Relaxed structures: Cd2HgTe3

In Cd2HgTe3, every Te atom was replaced by S or Se. Each began in the structure of Cd2HgTe3, and the atoms and the lattice relaxed within its symmetry.

Cd2HgS3 (Imm2), relaxed in PBE (VASP):
{"group": "Imm2", "cell": {"a": 4.216, "b": 12.631, "c": 5.949}, "sites": [["Cd", "4d", 0, 0.1669, 0.9993], ["Hg", "2b", 0, 0.5, 0.0008], ["S", "2a", 0, 0, 0.2461], ["S", "4d", 0, 0.332, 0.2522]]}

Cd2HgSe3 (Imm2), relaxed in PBE (VASP):
{"group": "Imm2", "cell": {"a": 4.41, "b": 13.208, "c": 6.215}, "sites": [["Cd", "4d", 0, 0.167, 0.0005], ["Hg", "2b", 0, 0.5, 0.9995], ["Se", "2a", 0, 0, 0.7536], ["Se", "4d", 0, 0.3322, 0.7479]]}
